Crystal record: NaAlS2 (C2)

NaAlS2 was derived from NaAlSe2 (C2) by replacing Se by S.

Method
We optimised the atoms and lattice with plane-wave r2SCAN in our DFT code, keeping the symmetry. We then ran the hybrid HSE06 (VASP) on the result. For comparison we relaxed it with PBEsol (our DFT code) and the machine-learned potential PET-OMat-S.

Computing times, on virtual CPUs of a shared AMD EPYC server
Method | k-points | One run
r2SCAN (our DFT code) | 5×5×4 | 60 s on 1 CPU
PBEsol (our DFT code) | 5×5×4 | 34 s on 1 CPU
rSCAN (GPAW) | 5×5×4 | not given
mTASK (VASP) | 5×5×4 | not given
r2SCANh (VASP) | 3×3×2 | not given
HSE06 (VASP) | 3×3×2 | not given
PET-OMat-S | n/a | under 1 s on 1 CPU
One run is the wall time to compute the 8-atom cell from scratch, at fixed geometry with those k-points, plus any analysis of its bands, orbitals and charges, which differs between methods.

The formation energy's elemental references include the S8 molecule.

Structure
The crystal is monoclinic (C2). Its primitive cell in POSCAR format:
NaAlS2
1.0
-6.7801 -0.0003 2.8775
6.7801 -0.0003 2.8775
0 6.6845 0.0028
Na Al S
2 2 4
Direct
0.9996 0.0004 0
0.2542 0.7458 0.5
0.7436 0.2564 0
0.2546 0.7454 0
0.0814 0.4019 0.8163
0.5981 0.9186 0.1837
0.3992 0.0812 0.8152
0.9188 0.6008 0.1848

Properties
Property | r2SCAN | HSE06 | PBEsol | PET-OMat-S
Band gap (eV) | 3.89 | 4.36 | 3.31 | n/a
Formation energy (eV/atom) | −1.373 | n/a | −1.168 | −1.200
Volume per atom (Å³) | 32.60 | n/a | 32.47 | 33.31
Mean static permittivity | 4.2 | n/a | 4.4 | n/a
Bulk modulus (GPa) | n/a | n/a | 14 | n/a
Harmonic-mean electron mass (m_e) | 0.440 | n/a | 0.433 | n/a

In r2SCAN the gap is indirect; the valence edge is mainly S p; the conduction edge is mainly Na s and S s. mTASK in the program VASP disagrees on the harmonic-mean electron mass, giving 0.876 m_e.

Stability
At 0 K, r2SCAN finds no imaginary vibration at the zone centre, though PET-OMat-S finds it unstable against strain.